Relaxed structures: Cd2SeSO8

One point defect at a time was put into Cd2SeSO8: O vacancy (site 2 of 6); Cd vacancy (site 2 of 2). The perfect cell has 24 atoms. Its lattice was held, and the atoms relaxed.

A neutral O vacancy (site 2 of 6) in Cd2SeSO8 (Pm), 24-atom cell, relaxed in PBE (Quantum ESPRESSO):
23
Lattice="4.8209 0 5.0175 -5.1663 0 5.0043 -4.9936 -6.6135 -0.0066" pbc="T T T"
O -1.751 -3.105 0.692
Se -3.346 -3.539 1.046
Cd 0.447 -0.265 1.567
O -3.431 -3.204 2.748
O -5.931 -5.359 3.018
O -1.139 -1.104 3.029
O 1.86 -0.004 3.336
S -6.782 -6.467 3.609
S -1.675 -6.548 3.634
Cd -5.581 -3.235 3.828
Cd -1.184 -3.193 3.827
O -1.499 -6.577 5.115
O -6.713 -6.491 5.089
O 0.481 -2.26 5.402
O -4.178 -2.096 5.431
O -4.312 -4.731 5.518
O -1.929 -3.462 6.026
Se -3.571 -3.439 6.295
Cd 0.36 -0.24 6.298
O -3.941 -3.269 7.892
O -6.222 -5.316 8.049
O -1.126 -1.097 7.987
O -3.368 -6.357 8.191

A neutral Cd vacancy (site 2 of 2) in Cd2SeSO8 (Pm), 24-atom cell, spin-polarized, relaxed in PBE (Quantum ESPRESSO):
23
Lattice="4.8209 0 5.0175 -5.1663 0 5.0043 -4.9936 -6.6135 -0.0066" pbc="T T T"
Se -3.353 -3.346 1.141
O -3.583 -3.356 2.789
O -6.178 -5.404 3.02
O -1.185 -1.209 3.026
O 1.784 0 3.148
O -3.239 0 3.421
S 3.21 0 3.572
S -1.76 0 3.697
Cd -5.685 -3.351 3.874
Cd -0.691 -3.263 3.88
O 3.093 0 5.054
O -1.534 0 5.151
O -4.327 -2.051 5.347
O 0.666 -4.562 5.353
O -4.196 -4.671 5.475
O 0.798 -1.942 5.482
O -6.876 -3.398 5.865
O -1.883 -3.216 5.871
Se -3.525 -3.267 6.151
Cd 0.388 0 6.479
O -3.756 -3.258 7.8
O -6.211 -5.422 8.042
O -1.217 -1.192 8.048
